Relaxed structures from a DFT study of Rh on Zn's site in ZnO (P63mc)

They can include metastable forms and reference structures, such as a clean host or a free molecule. Learned potentials proposed many of the starting structures, and made any amorphous part.

A periodic cell (O70RhZn69, charge +2, atomic moments summing to 1 μB), relaxed in r2SCAN:
140
Lattice="9.7064 5.604 -5.2116 3.2355 11.208 5.2116 11.3242 -2.802 5.2116" pbc="T T T"
O 9.725 7.51 -3.503
O 8.098 4.672 -3.232
O 11.319 4.657 -3.216
Zn 11.294 6.548 -2.677
Zn 8.13 6.562 -2.691
Zn 6.469 3.742 -2.607
Zn 9.701 3.73 -2.582
O 16.211 3.724 -0.651
O 8.108 6.552 -0.716
O 11.299 6.555 -0.705
O 9.702 9.32 -0.699
O 1.629 0.802 -0.553
O 6.457 3.737 -0.637
O 12.947 3.745 -0.624
O 9.703 3.754 -0.621
O 14.552 6.523 -0.643
O 12.952 9.34 -0.602
O 11.317 12.13 -0.637
O 19.459 3.704 -0.546
Zn 3.285 1.868 0.028
Zn 6.47 1.874 -0.011
Zn 9.675 1.895 -0.019
Zn 12.964 1.889 0.002
Zn 4.843 4.662 0
Zn 8.072 4.7 -0.037
Zn 11.325 4.704 -0.029
Zn 14.579 4.658 -0.013
Zn 17.753 4.697 0.019
Zn 6.485 7.443 -0.036
Zn 9.7 7.474 -0.01
Zn 12.922 7.453 -0.034
Zn 16.151 7.469 -0.024
Zn 8.105 10.256 -0.024
Zn 11.302 10.255 -0.032
Zn 14.568 10.268 0.033
Zn 12.938 13.026 -0.001
O 8.066 4.685 1.941
O 6.464 7.458 1.942
O 4.853 -0.929 1.961
O 3.225 1.876 1.978
O 6.458 1.872 1.965
O 9.678 1.893 1.96
O 12.955 1.887 1.979
O 16.179 1.865 1.961
O 1.627 4.67 1.991
O 4.842 4.663 1.97
O 11.325 4.68 1.951
O 14.584 4.672 1.96
O 17.805 4.673 1.968
O 9.7 7.474 1.955
O 12.931 7.458 1.951
O 16.178 7.465 1.96
O 19.387 7.489 1.995
O 8.088 10.276 1.954
O 11.304 10.274 1.954
O 14.564 10.278 2.045
O 17.805 10.286 1.968
O 9.711 13.089 1.965
O 12.933 13.081 1.976
O 16.185 13.094 1.966
Zn 21.019 6.541 2.541
Zn 12.899 9.317 2.547
Zn 4.846 0.934 2.595
Zn 8.07 0.949 2.586
Zn 14.57 0.944 2.602
Zn 11.309 1.094 2.581
Zn 3.246 3.739 2.638
Zn 6.467 3.745 2.594
Zn 16.188 3.727 2.6
Zn 9.688 3.782 2.563
Zn 12.954 3.776 2.577
Zn 4.857 6.529 2.596
Zn 8.082 6.542 2.587
Zn 11.311 6.542 2.598
Zn 14.552 6.539 2.582
Zn 17.78 6.533 2.62
Zn 6.487 9.316 2.566
Zn 9.697 9.335 2.6
Zn 16.222 9.319 2.571
Zn 19.417 9.361 2.621
Zn 8.113 12.137 2.585
Zn 11.316 12.135 2.591
Zn 14.566 12.192 2.573
Zn 17.795 12.152 2.598
Zn 16.191 14.954 2.619
O 9.694 3.77 4.546
O 6.485 9.324 4.549
O 8.088 0.926 4.568
O 14.52 0.908 4.581
O 6.469 3.736 4.582
O 12.938 3.747 4.561
O 16.172 3.719 4.571
O 4.86 6.521 4.584
O 8.093 6.546 4.561
O 11.325 6.545 4.573
O 14.558 6.539 4.563
O 17.8 6.524 4.584
O 3.238 9.301 4.569
O 9.71 9.341 4.575
O 12.931 9.335 4.582
O 16.195 9.329 4.6
O 19.414 9.337 4.589
O 8.077 12.135 4.567
O 11.318 12.141 4.571
O 17.794 12.141 4.578
O 21.045 12.144 4.561
O 14.558 12.169 4.602
O 11.256 1.081 4.655
Zn 14.564 10.28 4.814
Rh 11.374 -0.864 4.862
Zn 8.076 4.692 5.199
Zn 11.317 4.678 5.196
Zn 14.571 4.674 5.196
Zn 16.184 7.436 5.193
Zn 6.48 7.458 5.194
Zn 9.703 7.472 5.199
Zn 12.945 7.454 5.196
Zn 8.089 10.263 5.197
Zn 11.309 10.284 5.201
Zn 17.817 10.284 5.217
Zn 21.035 10.263 5.202
Zn 22.665 12.968 5.246
Zn 19.421 13.06 5.198
Zn 13.001 1.937 5.257
Zn 9.58 1.972 5.263
Zn 4.865 10.115 5.262
O 11.326 4.667 7.172
O 14.56 4.658 7.172
O 9.71 7.474 7.178
O 12.956 7.48 7.183
O 16.172 7.455 7.174
O 11.341 10.279 7.189
O 17.798 10.278 7.197
Zn 12.941 3.744 7.814
Zn 11.319 6.53 7.79
Zn 14.562 6.512 7.802
Zn 9.697 9.339 7.79
Zn 12.901 9.311 7.784
Zn 16.267 9.273 7.791
O 14.596 10.327 7.984

A periodic cell (O36RhZn35, charge +2, atomic moments summing to 0.9 μB), relaxed in r2SCAN:
72
Lattice="9.7064 0 0 4.8532 8.406 0 0 0 10.4233" pbc="T T T"
Zn 3.301 1.825 0.022
Zn 6.47 1.854 0.018
Zn 11.416 4.728 0.05
Zn 12.995 7.372 0.034
Zn 7.993 4.735 0.055
Zn 6.472 7.323 0.051
O 9.754 1.908 1.703
O 4.866 4.626 1.941
O 3.251 1.835 1.973
O 6.52 1.843 1.969
O 8.092 4.659 1.995
O 11.348 4.66 1.992
O 6.471 7.45 1.997
O 9.732 7.455 1.955
O 12.983 7.467 1.983
Zn 1.637 0.91 2.589
Zn 4.887 0.908 2.611
Zn 8.132 0.921 2.588
Zn 3.26 3.707 2.62
Zn 6.468 3.712 2.62
Zn 9.719 3.761 2.608
Zn 4.864 6.47 2.621
Zn 8.119 6.539 2.619
Zn 11.345 6.54 2.62
O 1.599 0.942 4.564
O 4.886 0.927 4.576
O 8.172 0.95 4.563
O 3.251 3.714 4.582
O 6.496 3.717 4.581
O 9.73 3.701 4.578
O 4.875 6.503 4.58
O 8.118 6.541 4.58
O 11.356 6.542 4.582
Zn 3.261 1.847 5.185
Zn 6.511 1.851 5.185
Zn 4.873 4.638 5.21
Zn 8.104 4.674 5.179
Zn 11.357 4.675 5.185
Zn 6.486 7.454 5.175
Zn 9.738 7.469 5.205
Zn 12.983 7.465 5.183
Zn 9.744 1.878 5.303
O 3.259 1.832 7.174
O 6.512 1.837 7.176
O 4.863 4.617 7.186
O 8.084 4.664 7.163
O 11.355 4.662 7.172
O 6.473 7.43 7.157
O 12.983 7.444 7.17
O 9.73 7.451 7.182
O 9.75 1.884 7.417
Zn 1.703 0.851 7.746
Zn 8.08 0.871 7.745
Zn 4.885 0.911 7.776
Zn 3.245 3.698 7.788
Zn 6.486 3.707 7.785
Zn 9.715 3.842 7.75
Zn 4.874 6.476 7.786
Zn 8.103 6.531 7.776
Zn 11.352 6.53 7.774
O 1.632 0.802 9.809
O 4.894 0.914 9.77
O 8.183 0.886 9.815
O 3.201 3.666 9.78
O 6.509 3.687 9.773
O 9.682 3.859 9.824
O 4.871 6.465 9.773
O 8.11 6.54 9.763
O 11.368 6.544 9.769
Rh 9.779 1.938 10.139
Zn 4.852 4.586 10.396
Zn 9.732 7.449 10.412

A periodic cell (O36RhZn35, charge +2, atomic moments summing to 0.9 μB), relaxed in r2SCAN:
72
Lattice="9.7064 0 0 4.8532 8.406 0 0 0 10.4233" pbc="T T T"
Zn 3.297 1.846 0.033
Zn 6.465 1.877 0.03
Zn 12.983 7.403 0.049
Zn 9.721 7.473 0.009
Zn 11.394 4.75 0.052
Zn 7.981 4.752 0.06
Zn 6.469 7.343 0.061
O 9.738 1.917 1.759
O 3.236 1.857 1.983
O 6.504 1.86 1.98
O 4.85 4.652 1.954
O 8.078 4.68 2.002
O 11.332 4.683 1.995
O 6.46 7.473 2.004
O 9.714 7.477 1.972
O 12.968 7.49 1.995
Zn 1.643 0.919 2.624
Zn 4.87 0.929 2.623
Zn 8.104 0.935 2.621
Zn 3.241 3.731 2.626
Zn 6.455 3.73 2.624
Zn 9.705 3.792 2.621
Zn 4.853 6.499 2.63
Zn 8.101 6.558 2.63
Zn 11.329 6.563 2.626
O 4.874 0.944 4.589
O 1.599 0.956 4.585
O 8.151 0.968 4.584
O 3.242 3.734 4.588
O 6.478 3.741 4.586
O 9.72 3.724 4.58
O 4.866 6.529 4.59
O 8.107 6.552 4.591
O 11.346 6.556 4.59
Zn 3.255 1.872 5.202
Zn 6.493 1.88 5.198
Zn 4.859 4.665 5.222
Zn 8.09 4.684 5.193
Zn 11.349 4.688 5.197
Zn 6.48 7.469 5.195
Zn 9.727 7.483 5.216
Zn 12.97 7.483 5.196
Zn 9.735 1.897 5.299
O 3.243 1.852 7.193
O 6.491 1.86 7.191
O 4.842 4.642 7.2
O 8.069 4.675 7.179
O 11.332 4.679 7.188
O 6.463 7.442 7.177
O 9.716 7.469 7.194
O 12.963 7.469 7.186
O 9.735 1.895 7.359
Zn 1.677 0.87 7.754
Zn 4.869 0.926 7.796
Zn 8.07 0.905 7.753
Zn 3.225 3.72 7.808
Zn 6.461 3.73 7.803
Zn 9.696 3.833 7.762
Zn 4.854 6.501 7.807
Zn 8.095 6.541 7.792
Zn 11.335 6.548 7.794
O 1.626 0.823 9.816
O 4.888 0.935 9.788
O 8.185 0.923 9.823
O 3.187 3.689 9.798
O 6.488 3.711 9.79
O 9.664 3.866 9.841
O 4.859 6.493 9.792
O 8.105 6.559 9.777
O 11.355 6.57 9.787
Rh 9.78 1.955 10.213
Zn 4.836 4.615 10.41

A periodic cell (O36RhZn35, charge +3), relaxed in HSE06:
72
Lattice="9.7064 0 0 4.8532 8.406 0 0 0 10.4233" pbc="T T T"
Zn 9.703 7.475 0.003
Zn 3.353 1.942 0.063
Zn 6.346 1.94 0.062
Zn 7.967 4.745 0.06
Zn 11.442 4.741 0.062
Zn 6.471 7.335 0.061
Zn 12.936 7.335 0.061
O 9.7 1.871 1.709
O 4.849 4.673 1.938
O 3.246 1.882 1.986
O 6.45 1.882 1.987
O 8.069 4.681 1.983
O 11.337 4.679 1.985
O 6.465 7.458 1.984
O 9.702 7.474 1.962
O 12.939 7.456 1.986
Zn 1.637 0.923 2.51
Zn 8.057 0.921 2.513
Zn 9.701 3.766 2.51
Zn 4.847 0.913 2.639
Zn 3.253 3.752 2.634
Zn 6.444 3.752 2.633
Zn 4.848 6.515 2.632
Zn 8.103 6.551 2.639
Zn 11.299 6.55 2.638
O 1.615 0.938 4.526
O 8.087 0.939 4.529
O 9.703 3.742 4.526
O 4.851 0.932 4.596
O 3.236 3.742 4.591
O 6.468 3.743 4.59
O 4.853 6.54 4.59
O 8.092 6.546 4.596
O 11.317 6.546 4.596
Zn 9.705 1.874 4.802
Zn 3.245 1.88 5.179
Zn 6.456 1.882 5.178
Zn 4.852 4.675 5.216
Zn 8.075 4.683 5.181
Zn 11.335 4.682 5.179
Zn 6.47 7.463 5.181
Zn 9.706 7.478 5.221
Zn 12.941 7.461 5.178
O 3.217 1.87 7.175
O 6.475 1.871 7.175
O 4.848 4.671 7.194
O 8.089 4.66 7.178
O 11.313 4.66 7.175
O 6.459 7.483 7.178
O 9.702 7.473 7.199
O 12.943 7.48 7.175
Zn 1.687 0.892 7.743
Zn 8.006 0.891 7.734
Zn 9.701 3.821 7.741
Zn 4.846 0.933 7.77
Zn 3.237 3.741 7.778
Zn 6.458 3.741 7.779
Zn 4.848 6.531 7.779
Zn 8.085 6.54 7.771
Zn 11.317 6.538 7.77
O 9.697 1.865 8.05
O 4.848 0.937 9.769
O 3.224 3.734 9.77
O 6.482 3.732 9.771
O 8.089 6.543 9.766
O 11.319 6.539 9.769
O 4.851 6.558 9.771
O 1.568 0.981 9.925
O 8.118 0.96 9.923
O 9.715 3.674 9.922
Rh 9.694 1.863 10.097
Zn 4.853 4.675 10.397

A periodic cell (O36RhZn35, charge +2, net moment 1 μB), relaxed in HSE06:
72
Lattice="9.7064 0 0 4.8532 8.406 0 0 0 10.4233" pbc="T T T"
Zn 3.292 1.866 0.031
Zn 6.416 1.905 0.035
Zn 11.371 4.741 0.038
Zn 12.963 7.383 0.043
Zn 7.954 4.749 0.059
Zn 6.448 7.323 0.059
O 9.725 1.902 1.742
O 4.833 4.652 1.949
O 3.244 1.864 1.977
O 6.465 1.872 1.98
O 8.047 4.687 2.002
O 11.333 4.691 1.984
O 6.452 7.439 2.003
O 9.703 7.473 1.962
O 12.949 7.463 1.987
Zn 1.624 0.915 2.496
Zn 8.094 0.937 2.494
Zn 9.693 3.779 2.503
Zn 4.856 0.919 2.622
Zn 3.23 3.731 2.617
Zn 6.436 3.737 2.625
Zn 4.839 6.496 2.629
Zn 8.099 6.555 2.633
Zn 11.311 6.56 2.625
O 1.614 0.936 4.524
O 8.103 0.947 4.523
O 9.702 3.755 4.529
O 4.859 0.937 4.589
O 3.225 3.732 4.584
O 6.461 3.736 4.589
O 4.847 6.528 4.592
O 8.095 6.553 4.594
O 11.325 6.556 4.591
Zn 9.716 1.889 4.82
Zn 3.244 1.87 5.185
Zn 6.471 1.874 5.187
Zn 4.842 4.662 5.217
Zn 8.067 4.687 5.178
Zn 11.334 4.69 5.183
Zn 6.464 7.463 5.178
Zn 9.709 7.481 5.22
Zn 12.949 7.476 5.184
O 3.225 1.855 7.176
O 6.5 1.864 7.18
O 4.833 4.654 7.193
O 8.067 4.677 7.162
O 11.318 4.685 7.171
O 6.45 7.47 7.163
O 9.704 7.476 7.196
O 12.958 7.502 7.175
Zn 1.699 0.867 7.802
Zn 4.863 0.937 7.781
Zn 8.052 0.912 7.797
Zn 3.215 3.727 7.791
Zn 6.457 3.739 7.791
Zn 9.69 3.885 7.801
Zn 4.846 6.518 7.789
Zn 8.079 6.548 7.783
Zn 11.332 6.561 7.782
O 9.742 1.919 8.038
O 4.867 0.936 9.773
O 3.17 3.696 9.778
O 6.454 3.724 9.775
O 4.837 6.495 9.773
O 8.084 6.553 9.766
O 11.335 6.564 9.772
O 1.613 0.814 9.889
O 8.155 0.938 9.902
O 9.628 3.855 9.883
Rh 9.775 1.938 10.096
Zn 4.809 4.623 10.403
Zn 9.7 7.471 10.418

A periodic cell (O36RhZn35, charge +1, net moment 2 μB), relaxed in HSE06:
72
Lattice="9.7064 0 0 4.8532 8.406 0 0 0 10.4233" pbc="T T T"
Zn 3.296 1.845 0.031
Zn 11.336 4.73 0.031
Zn 7.963 4.719 0.055
Zn 6.453 7.334 0.055
O 9.794 1.915 1.864
O 3.258 1.859 1.988
O 6.51 1.87 1.97
O 4.84 4.66 1.963
O 8.081 4.673 2.006
O 11.331 4.689 1.987
O 6.473 7.458 2.006
O 9.716 7.474 1.972
O 12.965 7.5 1.97
Zn 1.659 0.916 2.624
Zn 4.891 0.93 2.61
Zn 8.141 0.961 2.579
Zn 3.231 3.73 2.619
Zn 6.451 3.735 2.615
Zn 9.714 3.775 2.624
Zn 4.845 6.517 2.615
Zn 8.11 6.547 2.631
Zn 11.342 6.567 2.61
O 1.619 0.938 4.594
O 4.873 0.936 4.582
O 8.139 0.961 4.562
O 3.231 3.731 4.591
O 6.465 3.741 4.584
O 9.712 3.732 4.594
O 4.856 6.529 4.583
O 8.103 6.545 4.597
O 11.337 6.551 4.582
Zn 3.257 1.866 5.206
Zn 6.494 1.872 5.186
Zn 4.848 4.666 5.219
Zn 8.081 4.675 5.196
Zn 11.334 4.687 5.206
Zn 6.473 7.46 5.196
Zn 9.721 7.479 5.217
Zn 12.958 7.488 5.186
Zn 9.735 1.883 5.257
O 3.237 1.849 7.194
O 6.477 1.868 7.168
O 4.826 4.652 7.197
O 8.061 4.67 7.18
O 11.311 4.677 7.195
O 6.46 7.443 7.179
O 9.704 7.468 7.195
O 12.947 7.473 7.168
O 9.738 1.882 7.286
Zn 1.658 0.877 7.773
Zn 4.869 0.929 7.803
Zn 8.072 0.922 7.767
Zn 3.21 3.719 7.809
Zn 6.449 3.73 7.807
Zn 9.68 3.793 7.774
Zn 4.839 6.518 7.806
Zn 8.087 6.534 7.808
Zn 11.33 6.55 7.803
O 1.673 0.793 9.827
O 4.878 0.931 9.788
O 8.112 0.946 9.753
O 3.164 3.692 9.797
O 6.432 3.729 9.79
O 9.613 3.848 9.827
O 4.83 6.505 9.79
O 8.093 6.538 9.79
O 11.335 6.557 9.787
Rh 9.879 1.964 10.255
Zn 6.486 1.871 10.422
Zn 4.794 4.634 10.413
Zn 9.708 7.471 10.422
Zn 12.953 7.481 10.422

A periodic cell (O36RhZn35, net moment 3 μB), relaxed in HSE06:
72
Lattice="9.7064 0 0 4.8532 8.406 0 0 0 10.4233" pbc="T T T"
Zn 3.267 1.875 0.001
Zn 6.462 1.876 0.002
Rh 9.725 1.876 0.003
Zn 8.082 4.69 0.002
Zn 11.347 4.691 0.001
Zn 6.487 7.453 0.002
Zn 12.945 7.457 0.002
O 3.237 1.865 1.979
O 6.473 1.865 1.979
O 4.855 4.668 1.972
O 8.091 4.667 1.979
O 11.325 4.668 1.979
O 6.473 7.471 1.979
O 9.708 7.47 1.969
O 12.943 7.47 1.979
O 9.707 1.865 2.137
Zn 1.64 0.919 2.636
Zn 4.855 0.927 2.6
Zn 8.068 0.919 2.636
Zn 3.238 3.734 2.6
Zn 6.471 3.734 2.602
Zn 9.707 3.757 2.636
Zn 4.854 6.534 2.602
Zn 8.093 6.537 2.599
Zn 11.322 6.537 2.6
O 1.634 0.929 4.613
O 4.859 0.932 4.574
O 8.085 0.93 4.613
O 3.245 3.74 4.575
O 6.472 3.739 4.576
O 9.712 3.748 4.613
O 4.858 6.535 4.577
O 8.097 6.54 4.573
O 11.327 6.541 4.574
Zn 3.253 1.876 5.206
Zn 6.468 1.875 5.208
Zn 9.713 1.869 5.199
Zn 4.859 4.672 5.213
Zn 8.084 4.678 5.206
Zn 11.341 4.678 5.206
Zn 6.478 7.461 5.206
Zn 9.712 7.473 5.209
Zn 12.947 7.463 5.208
O 3.252 1.876 7.178
O 6.465 1.875 7.179
O 9.712 1.868 7.193
O 4.857 4.67 7.19
O 8.08 4.675 7.177
O 11.342 4.676 7.178
O 6.474 7.457 7.178
O 9.71 7.472 7.186
O 12.947 7.459 7.18
Zn 1.637 0.924 7.772
Zn 4.857 0.932 7.816
Zn 8.08 0.926 7.777
Zn 3.24 3.736 7.816
Zn 6.474 3.735 7.815
Zn 9.71 3.752 7.772
Zn 4.856 6.537 7.815
Zn 8.092 6.537 7.817
Zn 11.327 6.538 7.817
O 1.741 0.871 9.736
O 7.991 0.876 9.743
O 9.715 3.871 9.736
O 4.864 0.935 9.791
O 3.244 3.739 9.796
O 6.478 3.74 9.796
O 4.862 6.54 9.796
O 8.1 6.542 9.79
O 11.331 6.544 9.791
Zn 4.862 4.674 10.419
Zn 9.715 7.475 10.411

A periodic cell (O36RhZn35, charge -1, net moment 2 μB), relaxed in HSE06:
72
Lattice="9.7064 0 0 4.8532 8.406 0 0 0 10.4233" pbc="T T T"
Zn 3.307 1.887 0.012
Zn 6.512 1.896 0.019
Zn 8.084 4.637 0.022
Zn 11.296 4.64 0.001
Zn 4.835 4.684 0.005
Zn 6.489 7.401 0.018
Zn 12.96 7.522 0.001
O 3.236 1.88 1.992
O 6.432 1.892 2
O 4.831 4.684 1.984
O 8.049 4.694 2.002
O 11.31 4.689 1.99
O 6.46 7.466 1.996
O 9.697 7.479 1.973
O 12.921 7.479 1.988
O 9.628 1.916 2.121
Zn 1.563 0.966 2.537
Zn 4.839 0.931 2.608
Zn 8.048 0.943 2.599
Zn 3.21 3.749 2.6
Zn 6.446 3.75 2.621
Zn 9.68 3.771 2.599
Zn 11.311 6.548 2.609
Zn 4.828 6.553 2.602
Zn 8.085 6.553 2.609
O 1.62 0.939 4.552
O 4.857 0.932 4.585
O 8.061 0.933 4.595
O 6.458 3.749 4.599
O 3.226 3.758 4.579
O 9.699 3.772 4.595
O 4.834 6.545 4.58
O 8.098 6.546 4.585
O 11.318 6.549 4.593
Zn 9.694 1.883 5.144
Zn 3.236 1.88 5.164
Zn 6.464 1.879 5.227
Zn 4.842 4.683 5.221
Zn 8.081 4.681 5.227
Zn 11.314 4.683 5.226
Zn 6.466 7.477 5.164
Zn 9.705 7.48 5.234
Zn 12.932 7.486 5.228
O 3.271 1.887 7.132
O 9.716 1.865 7.128
O 6.471 7.43 7.131
O 6.474 1.877 7.196
O 4.845 4.674 7.193
O 8.082 4.665 7.194
O 11.317 4.671 7.199
O 9.705 7.474 7.21
O 12.938 7.48 7.201
Zn 1.641 0.919 7.682
Zn 4.856 0.943 7.839
Zn 3.226 3.731 7.815
Zn 6.465 3.739 7.83
Zn 4.852 6.547 7.814
Zn 8.082 6.531 7.84
Zn 11.327 6.536 7.848
Zn 8.111 0.958 7.85
Zn 9.697 3.707 7.85
O 2.035 0.686 9.572
O 4.915 0.942 9.809
O 8.038 0.941 9.791
O 3.239 3.743 9.79
O 6.442 3.757 9.804
O 9.675 3.807 9.788
O 4.849 6.536 9.79
O 8.117 6.495 9.807
O 11.349 6.531 9.817
Rh 10.123 1.653 10.353
Zn 9.718 7.471 10.405

A periodic cell (O36RhZn35, charge +3), relaxed in DD-RSH-CAM:
72
Lattice="9.7064 0 0 4.8532 8.406 0 0 0 10.4233" pbc="T T T"
Zn 9.703 7.475 0.003
Zn 3.356 1.949 0.063
Zn 6.344 1.946 0.062
Zn 7.958 4.746 0.062
Zn 11.449 4.742 0.063
Zn 6.467 7.327 0.062
Zn 12.94 7.331 0.062
O 9.699 1.87 1.698
O 4.849 4.673 1.94
O 3.247 1.882 1.984
O 6.448 1.882 1.984
O 8.066 4.682 1.982
O 11.338 4.681 1.983
O 6.466 7.454 1.982
O 9.702 7.474 1.965
O 12.938 7.453 1.983
Zn 1.643 0.918 2.501
Zn 8.05 0.917 2.504
Zn 9.701 3.774 2.502
Zn 4.847 0.914 2.639
Zn 3.254 3.751 2.633
Zn 6.444 3.752 2.633
Zn 4.849 6.514 2.632
Zn 11.3 6.55 2.638
Zn 8.103 6.551 2.639
O 1.612 0.938 4.518
O 8.088 0.939 4.52
O 9.703 3.738 4.518
O 4.85 0.933 4.598
O 3.234 3.741 4.592
O 6.468 3.742 4.592
O 4.852 6.541 4.591
O 8.091 6.545 4.598
O 11.317 6.544 4.598
Zn 9.704 1.872 4.783
Zn 3.243 1.878 5.176
Zn 6.458 1.879 5.175
Zn 4.851 4.675 5.213
Zn 8.077 4.681 5.178
Zn 11.332 4.68 5.176
Zn 6.469 7.465 5.178
Zn 9.705 7.477 5.219
Zn 12.94 7.463 5.175
O 3.213 1.868 7.176
O 6.48 1.869 7.176
O 4.848 4.672 7.192
O 8.093 4.659 7.18
O 11.309 4.658 7.177
O 6.46 7.488 7.179
O 9.702 7.474 7.199
O 12.943 7.486 7.177
Zn 1.682 0.896 7.747
Zn 8.011 0.894 7.742
Zn 9.702 3.818 7.747
Zn 4.847 0.935 7.771
Zn 3.237 3.741 7.777
Zn 6.458 3.741 7.777
Zn 4.848 6.532 7.777
Zn 8.086 6.541 7.773
Zn 11.317 6.539 7.772
O 9.698 1.868 8.083
O 4.849 0.938 9.773
O 3.226 3.736 9.769
O 6.478 3.734 9.77
O 8.088 6.542 9.77
O 11.32 6.539 9.772
O 4.851 6.554 9.77
O 1.552 0.982 9.932
O 8.145 0.974 9.931
O 9.708 3.658 9.93
Rh 9.703 1.865 10.106
Zn 4.852 4.675 10.396

A periodic cell (O36RhZn35, charge +2, net moment 1 μB), relaxed in DD-RSH-CAM:
72
Lattice="9.7064 0 0 4.8532 8.406 0 0 0 10.4233" pbc="T T T"
Zn 3.3 1.871 0.031
Zn 6.41 1.917 0.036
Zn 11.365 4.74 0.034
Zn 12.961 7.387 0.04
Zn 7.957 4.741 0.053
Zn 6.449 7.33 0.054
O 9.732 1.895 1.729
O 3.248 1.866 1.975
O 6.463 1.876 1.978
O 4.832 4.655 1.951
O 8.047 4.686 1.997
O 11.333 4.691 1.979
O 6.455 7.437 1.998
O 9.702 7.473 1.964
O 12.948 7.463 1.982
Zn 1.635 0.91 2.491
Zn 8.088 0.935 2.485
Zn 9.693 3.78 2.492
Zn 4.857 0.92 2.623
Zn 3.229 3.734 2.617
Zn 6.436 3.741 2.626
Zn 4.84 6.5 2.628
Zn 8.098 6.552 2.632
Zn 11.312 6.558 2.624
O 1.617 0.934 4.517
O 8.102 0.947 4.513
O 9.702 3.752 4.518
O 4.859 0.937 4.592
O 3.222 3.732 4.586
O 6.461 3.737 4.591
O 4.846 6.531 4.593
O 8.094 6.55 4.595
O 11.325 6.553 4.592
Zn 9.717 1.886 4.795
Zn 3.242 1.869 5.185
Zn 6.473 1.874 5.186
Zn 4.84 4.663 5.215
Zn 8.071 4.683 5.178
Zn 11.328 4.687 5.184
Zn 6.464 7.463 5.178
Zn 9.708 7.479 5.218
Zn 12.946 7.478 5.184
O 3.225 1.854 7.179
O 6.505 1.864 7.182
O 4.832 4.656 7.193
O 8.075 4.672 7.166
O 11.31 4.682 7.176
O 6.454 7.472 7.165
O 9.705 7.476 7.196
O 12.957 7.508 7.179
Zn 1.703 0.865 7.817
Zn 4.867 0.937 7.781
Zn 8.056 0.916 7.81
Zn 3.214 3.728 7.789
Zn 6.457 3.74 7.789
Zn 9.69 3.873 7.821
Zn 4.846 6.522 7.787
Zn 8.081 6.545 7.783
Zn 11.332 6.56 7.781
O 9.75 1.91 8.063
O 4.869 0.937 9.774
O 3.169 3.699 9.78
O 6.446 3.731 9.775
O 4.836 6.502 9.774
O 8.083 6.549 9.769
O 11.335 6.564 9.773
O 1.599 0.827 9.9
O 8.167 0.958 9.913
O 9.622 3.825 9.896
Rh 9.76 1.924 10.096
Zn 4.806 4.633 10.401
Zn 9.7 7.472 10.416

A periodic cell (O36RhZn35, charge +1, net moment 2 μB), relaxed in DD-RSH-CAM:
72
Lattice="9.7064 0 0 4.8532 8.406 0 0 0 10.4233" pbc="T T T"
Zn 3.299 1.848 0.029
Zn 7.973 4.715 0.05
Zn 11.34 4.731 0.029
Zn 6.455 7.345 0.049
O 9.793 1.915 1.867
O 3.258 1.86 1.987
O 6.508 1.871 1.97
O 4.842 4.661 1.964
O 8.082 4.673 2.004
O 11.331 4.689 1.987
O 6.473 7.459 2.004
O 9.716 7.474 1.972
O 12.965 7.498 1.97
Zn 1.663 0.914 2.624
Zn 4.889 0.93 2.609
Zn 8.133 0.957 2.581
Zn 3.233 3.732 2.617
Zn 6.453 3.736 2.613
Zn 9.715 3.779 2.624
Zn 4.847 6.519 2.613
Zn 8.109 6.546 2.628
Zn 11.341 6.566 2.609
O 1.619 0.938 4.596
O 4.872 0.935 4.582
O 8.137 0.96 4.566
O 3.231 3.732 4.59
O 6.466 3.74 4.583
O 9.712 3.732 4.596
O 4.856 6.529 4.583
O 8.102 6.544 4.595
O 11.336 6.551 4.582
Zn 3.257 1.867 5.204
Zn 6.492 1.873 5.186
Zn 4.848 4.666 5.217
Zn 8.08 4.675 5.196
Zn 11.335 4.687 5.205
Zn 6.472 7.459 5.195
Zn 9.719 7.477 5.215
Zn 12.957 7.485 5.186
Zn 9.733 1.881 5.257
O 3.239 1.85 7.194
O 6.477 1.868 7.169
O 4.828 4.653 7.198
O 8.064 4.671 7.18
O 11.313 4.678 7.195
O 6.462 7.446 7.18
O 9.704 7.468 7.195
O 12.947 7.473 7.169
O 9.738 1.883 7.292
Zn 1.659 0.879 7.77
Zn 4.869 0.929 7.801
Zn 8.072 0.922 7.767
Zn 3.213 3.72 7.808
Zn 6.451 3.73 7.806
Zn 9.682 3.794 7.771
Zn 4.841 6.52 7.805
Zn 8.087 6.534 7.807
Zn 11.33 6.55 7.802
O 1.666 0.806 9.829
O 4.875 0.928 9.787
O 8.101 0.939 9.752
O 3.169 3.695 9.799
O 6.436 3.73 9.791
O 9.621 3.836 9.83
O 4.832 6.508 9.791
O 8.09 6.536 9.792
O 11.332 6.556 9.787
Rh 9.859 1.953 10.279
Zn 6.48 1.871 10.42
Zn 4.8 4.638 10.412
Zn 9.707 7.47 10.42
Zn 12.951 7.475 10.42
